Relaxed structures: TaS2

In a sheet of TaS2, every Ta atom was replaced by Mo or W. Each began in the structure of TaS2, and the atoms and the in-plane lattice relaxed within its symmetry.

A sheet of MoS2, unstable to distortion according to a learned potential, relaxed in PBE (Quantum ESPRESSO):
3
Lattice="3.1883 -0.0004 0 -1.5938 2.7614 0 0 0 16.0492" pbc="T T F"
S 1.614 0.909 6.437
Mo 0.02 1.829 8.025
S -1.574 2.75 9.612

A sheet of WS2, unstable to distortion according to a learned potential, relaxed in PBE (Quantum ESPRESSO):
3
Lattice="3.2086 -0.0004 0 -1.6039 2.7789 0 0 0 16.0617" pbc="T T F"
S 1.624 0.915 6.452
W 0.02 1.841 8.031
S -1.584 2.767 9.609

A sheet of MoS2, held on the lattice of TaS2, relaxed in PBE (Quantum ESPRESSO):
3
Lattice="3.3804 -0.0005 0 -1.6898 2.9277 0 0 0 16.0902" pbc="T T F"
S 1.711 0.964 6.559
Mo 0.021 1.94 8.045
S -1.669 2.916 9.531
